Relaxed structures: InGaPSb

A uniaxial stress strained InGaPSb along [11-20]. Positive strain is tensile. Indices refer to the conventional cell of the ordered crystal (R3m). The atoms and the rest of the lattice relaxed, so that the only stress is the imposed one.

InGaPSb (R3m), -1.5% uniaxial strain along [11-20], relaxed in PBEsol (VASP):
{"group": "Cm", "cell": {"a": 7.345, "b": 4.15, "c": 7.486, "beta": 109.39}, "sites": [["Ga", "2a", 0.4926, 0.5, 0.9784], ["In", "2a", 0.0082, 0.5, 0.5298], ["P", "2a", 0.13, 0.5, 0.8883], ["Sb", "2a", 0.1191, 0, 0.3535]]}

InGaPSb (R3m), +1.5% uniaxial strain along [11-20], relaxed in PBEsol (VASP):
{"group": "Cm", "cell": {"a": 7.243, "b": 4.276, "c": 7.418, "beta": 108.69}, "sites": [["Ga", "2a", 0.4932, 0.5, 0.978], ["In", "2a", 0.0108, 0.5, 0.5283], ["P", "2a", 0.1294, 0.5, 0.8888], ["Sb", "2a", 0.1165, 0, 0.3549]]}

InGaPSb (R3m), +3% uniaxial strain along [11-20], relaxed in PBEsol (VASP):
{"group": "Cm", "cell": {"a": 7.194, "b": 4.339, "c": 7.385, "beta": 108.31}, "sites": [["Ga", "2a", 0.4936, 0.5, 0.9776], ["In", "2a", 0.0119, 0.5, 0.5277], ["P", "2a", 0.1293, 0.5, 0.8892], ["Sb", "2a", 0.1152, 0, 0.3555]]}

InGaPSb (R3m), +3% uniaxial strain along [11-20], other dimensions held, relaxed in PBEsol (VASP):
{"group": "Cm", "cell": {"a": 7.297, "b": 4.339, "c": 7.451, "beta": 109.05}, "sites": [["Ga", "2a", 0.4932, 0.5, 0.9782], ["In", "2a", 0.0113, 0.5, 0.5269], ["P", "2a", 0.1292, 0.5, 0.8885], ["Sb", "2a", 0.1162, 0, 0.3564]]}
